MoSbI (P-6m2)

This crystal was derived from MoAsCl (P-6m2; itself made from MoS2 by substitution) by replacing Cl by I, then replacing As by Sb.

Method
rev-vdW-DF2: plane-wave DFT (VASP), gave the structure

Computing times, on virtual CPUs of a shared server
Method | k-points | One run
rev-vdW-DF2 (VASP) | 13×13×3 | 2.5 min on 2 CPUs
r2SCAN (VASP) | 13×13×3 | 8.2 min on 1 CPU
One run is the wall time to compute the 6-atom cell from scratch, at fixed geometry with those k-points, plus any analysis of its bands, orbitals and charges, which differs between methods.

A machine-learned potential finds that this structure, once disturbed, distorts and gains at least 216 meV per atom. The density of states is a broadened average over interpolated bands, and can be 20% or more from the value at the Fermi level itself. The formation energy's elemental references include the I2 molecule.

Structure
data_MoSbI
_symmetry_space_group_name_H-M 'P-6m2'
_symmetry_Int_Tables_number 187
_cell_length_a 3.429
_cell_length_b 3.429
_cell_length_c 14.254
_cell_angle_alpha 90
_cell_angle_beta 90
_cell_angle_gamma 120
loop_
_atom_site_label
_atom_site_fract_x
_atom_site_fract_y
_atom_site_fract_z
I1 0.3333 0.6667 0.1397
Sb1 0.6667 0.3333 0.3635
Mo1 0.6667 0.3333 0
Mo2 0.3333 0.6667 0.5

Properties
Formation energy (eV/atom): rev-vdW-DF2 gives 0.178
Volume per atom (Å³): rev-vdW-DF2 gives 24.19
Density of states at E_F (states/eV per atom): rev-vdW-DF2 gives 1.09

It has no band gap in rev-vdW-DF2, and the states at the Fermi level are mainly Mo d.

Stability
In rev-vdW-DF2 it is unstable against its elements.